Relaxed structures: InSe

One point defect at a time was put into InSe: Se vacancy (site 1 of 2); Se vacancy (site 2 of 2); In vacancy (site 1 of 2). The perfect cell has 32 atoms. Its lattice was held, and the atoms relaxed.

A neutral Se vacancy (site 1 of 2) in InSe (P-6m2), 32-atom cell, relaxed in PBE+D3(BJ) (VASP):
{"group": "P3m1", "cell": {"a": 8.075, "c": 16.615}, "sites": [["In", "1a", 0, 0, 0.4216], ["In", "1a", 0, 0, 0.5912], ["In", "1c", "2/3", "1/3", 0.0793], ["In", "1c", "2/3", "1/3", 0.9117], ["In", "3d", 0.1711, 0.3422, 0.081], ["In", "3d", 0.1853, 0.3707, 0.9095], ["In", "3d", 0.5002, 0.0004, 0.4177], ["In", "3d", 0.5003, 0.0006, 0.5859], ["Se", "1b", "1/3", "2/3", 0.1659], ["Se", "1c", "2/3", "1/3", 0.3398], ["Se", "1c", "2/3", "1/3", 0.6634], ["Se", "3d", 0.1654, 0.3307, 0.3417], ["Se", "3d", 0.1692, 0.3384, 0.6655], ["Se", "3d", 0.329, 0.1645, 0.8388], ["Se", "3d", 0.3325, 0.1662, 0.156]]}

A neutral Se vacancy (site 2 of 2) in InSe (P-6m2), 32-atom cell, relaxed in PBE+D3(BJ) (VASP):
{"group": "P3m1", "cell": {"a": 8.075, "c": 16.615}, "sites": [["In", "1a", 0, 0, 0.0843], ["In", "1a", 0, 0, 0.9161], ["In", "1b", "1/3", "2/3", 0.4198], ["In", "1b", "1/3", "2/3", 0.5875], ["In", "3d", 0.0017, 0.5009, 0.0813], ["In", "3d", 0.0018, 0.5009, 0.9128], ["In", "3d", 0.2968, 0.1484, 0.5894], ["In", "3d", 0.3254, 0.1627, 0.4182], ["Se", "1a", 0, 0, 0.3344], ["Se", "1c", "2/3", "1/3", 0.1577], ["Se", "1c", "2/3", "1/3", 0.8372], ["Se", "3d", 0.1649, 0.3297, 0.8354], ["Se", "3d", 0.1675, 0.3351, 0.1602], ["Se", "3d", 0.5005, 0.001, 0.343], ["Se", "3d", 0.5021, 0.0041, 0.6603]]}

A neutral In vacancy (site 1 of 2) in InSe (P-6m2), 32-atom cell, spin-polarized, relaxed in PBE+D3(BJ) (VASP):
{"group": "P3m1", "cell": {"a": 8.075, "c": 16.615}, "sites": [["In", "1a", 0, 0, 0.4971], ["In", "1c", "2/3", "1/3", 0.0819], ["In", "1c", "2/3", "1/3", 0.9128], ["In", "3d", 0.1679, 0.3358, 0.0822], ["In", "3d", 0.1679, 0.3358, 0.9127], ["In", "3d", 0.5031, 0.0061, 0.4127], ["In", "3d", 0.5031, 0.0061, 0.5817], ["Se", "1b", "1/3", "2/3", 0.1626], ["Se", "1b", "1/3", "2/3", 0.8322], ["Se", "1c", "2/3", "1/3", 0.3309], ["Se", "1c", "2/3", "1/3", 0.6635], ["Se", "3d", 0.1447, 0.2895, 0.6276], ["Se", "3d", 0.1448, 0.2895, 0.3667], ["Se", "3d", 0.3324, 0.1662, 0.8356], ["Se", "3d", 0.3325, 0.1662, 0.1592]]}
